Relaxed structures: CoCu2

In CoCu2, every Cu atom was replaced by V, Hf or Ta. Each began in the structure of CoCu2, and the atoms and the lattice relaxed within its symmetry.

CoV2 (Fm-3m), unstable to distortion according to a learned potential, relaxed in PBEsol (GPAW):
{"group": "Fm-3m", "cell": {"a": 5.492}, "sites": [["Co", "4a", 0, 0, 0], ["V", "8c", 0.25, 0.25, 0.25]]}

CoTa2 (Fm-3m), spin-polarized, unstable to distortion according to a learned potential, relaxed in PBEsol (GPAW):
{"group": "Fm-3m", "cell": {"a": 5.878}, "sites": [["Co", "4a", 0, 0, 0], ["Ta", "8c", 0.25, 0.25, 0.25]]}

CoTa2 (Fm-3m), held on the lattice of CoCu2, spin-polarized, relaxed in PBEsol (GPAW):
{"group": "Fm-3m", "cell": {"a": 5.434}, "sites": [["Co", "4a", 0, 0, 0], ["Ta", "8c", 0.25, 0.25, 0.25]]}
